Relaxed structures: ZrGeTiSiO8

In ZrGeTiSiO8 at 10 GPa, every O atom was replaced by S or Se. Each began in the structure of ZrGeTiSiO8, and the atoms and the lattice relaxed at 10 GPa within its symmetry.

ZrGeTiSiO8 (I-4m2), at 10 GPa, relaxed in PW91 (SIESTA):
{"group": "I-4m2", "cell": {"a": 6.466, "c": 6.2}, "sites": [["Ge", "2c", 0, 0.5, 0.25], ["O", "8i", 0, 0.1888, 0.3194], ["O", "8i", 0, 0.3111, 0.9591], ["Si", "2b", 0, 0, 0.5], ["Ti", "2d", 0, 0.5, 0.75], ["Zr", "2a", 0, 0, 0]]}

ZrGeTiSiS8 (I-4m2), at 10 GPa, relaxed in PBEsol (Quantum ESPRESSO):
{"group": "I-4m2", "cell": {"a": 7.764, "c": 7.613}, "sites": [["Ge", "2c", 0, 0.5, 0.25], ["S", "8i", 0, 0.1827, 0.2976], ["S", "8i", 0, 0.3107, 0.96], ["Si", "2b", 0, 0, 0.5], ["Ti", "2d", 0, 0.5, 0.75], ["Zr", "2a", 0, 0, 0]]}

ZrGeTiSiS8 (I-4m2), at 10 GPa, relaxed in PW91 (SIESTA):
{"group": "I-4m2", "cell": {"a": 7.979, "c": 7.618}, "sites": [["Ge", "2c", 0, 0.5, 0.25], ["S", "8i", 0, 0.1834, 0.2995], ["S", "8i", 0, 0.3055, 0.9522], ["Si", "2b", 0, 0, 0.5], ["Ti", "2d", 0, 0.5, 0.75], ["Zr", "2a", 0, 0, 0]]}

ZrGeTiSiSe8 (I-4m2), at 10 GPa, relaxed in PBEsol (Quantum ESPRESSO):
{"group": "I-4m2", "cell": {"a": 8.225, "c": 7.922}, "sites": [["Ge", "2c", 0, 0.5, 0.25], ["Se", "8i", 0, 0.1856, 0.2955], ["Se", "8i", 0, 0.3049, 0.9517], ["Si", "2b", 0, 0, 0.5], ["Ti", "2d", 0, 0.5, 0.75], ["Zr", "2a", 0, 0, 0]]}

ZrGeTiSiSe8 (I-4m2), at 10 GPa, relaxed in PW91 (SIESTA):
{"group": "I-4m2", "cell": {"a": 8.56, "c": 7.814}, "sites": [["Ge", "2c", 0, 0.5, 0.25], ["Se", "8i", 0, 0.1894, 0.3011], ["Se", "8i", 0, 0.2961, 0.9377], ["Si", "2b", 0, 0, 0.5], ["Ti", "2d", 0, 0.5, 0.75], ["Zr", "2a", 0, 0, 0]]}
